Relaxed structures: LiMgAs

In LiMgAs, every As atom was replaced by N or P. Each began in the structure of LiMgAs, and the atoms and the lattice relaxed within its symmetry.

LiMgAs (F-43m), relaxed in SCAN (VASP):
{"group": "F-43m", "cell": {"a": 6.15}, "sites": [["As", "4c", 0.25, 0.25, 0.25], ["Li", "4a", 0, 0, 0], ["Mg", "4b", 0, 0, 0.5]]}

LiMgN (F-43m), relaxed in PBEsol (VASP):
{"group": "F-43m", "cell": {"a": 4.965}, "sites": [["Li", "4a", 0, 0, 0], ["Mg", "4b", 0, 0, 0.5], ["N", "4c", 0.25, 0.25, 0.25]]}

LiMgN (F-43m), relaxed in LDA (GPAW):
{"group": "F-43m", "cell": {"a": 4.912}, "sites": [["Li", "4a", 0, 0, 0], ["Mg", "4b", 0, 0, 0.5], ["N", "4c", 0.25, 0.25, 0.25]]}

LiMgN (F-43m), relaxed in SCAN (VASP):
{"group": "F-43m", "cell": {"a": 4.947}, "sites": [["Li", "4a", 0, 0, 0], ["Mg", "4b", 0, 0, 0.5], ["N", "4c", 0.25, 0.25, 0.25]]}

LiMgP (F-43m), relaxed in LDA (GPAW):
{"group": "F-43m", "cell": {"a": 5.913}, "sites": [["Li", "4a", 0, 0, 0], ["Mg", "4b", 0, 0, 0.5], ["P", "4c", 0.25, 0.25, 0.25]]}

LiMgP (F-43m), relaxed in SCAN (VASP):
{"group": "F-43m", "cell": {"a": 5.971}, "sites": [["Li", "4a", 0, 0, 0], ["Mg", "4b", 0, 0, 0.5], ["P", "4c", 0.25, 0.25, 0.25]]}

LiMgP (F-43m), held on the lattice of LiMgAs, relaxed in PBEsol (VASP):
{"group": "F-43m", "cell": {"a": 6.153}, "sites": [["Li", "4a", 0, 0, 0], ["Mg", "4b", 0, 0, 0.5], ["P", "4c", 0.25, 0.25, 0.25]]}

LiMgP (F-43m), held on the lattice of LiMgAs, relaxed in LDA (GPAW):
{"group": "F-43m", "cell": {"a": 6.086}, "sites": [["Li", "4a", 0, 0, 0], ["Mg", "4b", 0, 0, 0.5], ["P", "4c", 0.25, 0.25, 0.25]]}

LiMgP (F-43m), held on the lattice of LiMgAs, relaxed in SCAN (VASP):
{"group": "F-43m", "cell": {"a": 6.15}, "sites": [["Li", "4a", 0, 0, 0], ["Mg", "4b", 0, 0, 0.5], ["P", "4c", 0.25, 0.25, 0.25]]}
